Relaxed structures: BaCaSi4

In BaCaSi4, one Ba atom in 4 was replaced by Rb or Y. All runs used one cell of 24 atoms, in which the atoms and the lattice relaxed.

Rb substituting for Ba in BaCaSi4 (P2/m), 1 in 4, relaxed in PBE (GPAW):
{"group": "C2/m", "cell": {"a": 10.617, "b": 15.916, "c": 8.577, "beta": 127.15}, "sites": [["Ba", "2c", 0, 0, 0.5], ["Ba", "4h", 0, 0.2526, 0.5], ["Ca", "8j", 0.2488, 0.3761, 0.9977], ["Rb", "2d", 0, 0.5, 0.5], ["Si", "4i", 0.1273, 0, 0.157], ["Si", "4i", 0.1287, 0.5, 0.1546], ["Si", "8j", 0.1284, 0.2494, 0.1556], ["Si", "8j", 0.1325, 0.1252, 0.3246], ["Si", "8j", 0.1383, 0.3749, 0.3254]]}

Y substituting for Ba in BaCaSi4 (P2/m), 1 in 4, relaxed in PBE (GPAW):
{"group": "C2/m", "cell": {"a": 10.039, "b": 15.923, "c": 8.492, "beta": 125.71}, "sites": [["Ba", "2c", 0, 0, 0.5], ["Ba", "4h", 0, 0.2487, 0.5], ["Ca", "8j", 0.2497, 0.1261, 0.0053], ["Si", "4i", 0.1276, 0.5, 0.1554], ["Si", "4i", 0.131, 0, 0.1608], ["Si", "8j", 0.1228, 0.2547, 0.1605], ["Si", "8j", 0.1288, 0.3807, 0.3317], ["Si", "8j", 0.139, 0.1252, 0.3238], ["Y", "2d", 0, 0.5, 0.5]]}
